Orthorhombic WPN from first principles

This crystal was derived from WPAs (Cmc21; itself made from WP2 by substitution) by replacing As by N.

How was it computed?
Structure relaxed by r2SCAN in the program VASP. Relaxed separately: PBEsol (VASP) and the machine-learned potential MACE-MPA-0.

Computing times, on virtual CPUs of a shared server
Method | k-points | One run
r2SCAN (VASP) | 12×12×7 | not given
r2SCAN (GPAW) | 12×12×7 | 10 min on 8 CPUs
PBEsol (VASP) | 12×12×7 | not given
MACE-MPA-0 | n/a | under 1 s on 1 CPU
One run is the wall time to compute the 6-atom cell from scratch, at fixed geometry with those k-points, plus any analysis of its bands, orbitals and charges, which differs between methods.

The density of states is a broadened average over interpolated bands, and can be 20% or more from the value at the Fermi level itself. The formation energy's elemental references include orthorhombic P.

Where are the atoms?
The crystal is orthorhombic, Cmc21 (No. 36), with a = 3.012 Å, b = 10.055 Å, c = 4.635 Å. Its sites are P 4a (0, 0.1835, 0.171); N 4a (0, 0.0676, 0.890); W 4a (0, 0.4190, 0.021).

What does the calculation predict?
Property | Method and value
Formation energy (eV/atom) | r2SCAN gives −0.224, PBEsol gives −0.330, MACE-MPA-0 gives −0.075
Volume per atom (Å³) | r2SCAN gives 11.70, PBEsol gives 11.48, MACE-MPA-0 gives 11.67
Bulk modulus (GPa) | MACE-MPA-0 gives 146
Density of states at E_F (states/eV per atom) | r2SCAN gives 0.18, PBEsol gives 0.22

It has no band gap in r2SCAN, and the states at the Fermi level are mainly W d.

What is known of its stability?
At 0 K, MACE-MPA-0 finds no imaginary vibration in a supercell of 48 atoms.